Relaxed structures: CdZn4Se5

In CdZn4Se5, every Zn atom was replaced by Mg, Hg or Pb. Each began in the structure of CdZn4Se5, and the atoms and the lattice relaxed within its symmetry.

CdPb4Se5 (I-4m2), unstable to distortion according to a learned potential, relaxed in PBE (VASP):
{"group": "I-4m2", "cell": {"a": 4.717, "c": 34.621}, "sites": [["Cd", "2b", 0, 0, 0.5], ["Pb", "4e", 0, 0, 0.0923], ["Pb", "4e", 0, 0, 0.3026], ["Se", "2c", 0, 0.5, 0.25], ["Se", "4f", 0, 0.5, 0.04], ["Se", "4f", 0, 0.5, 0.645]]}
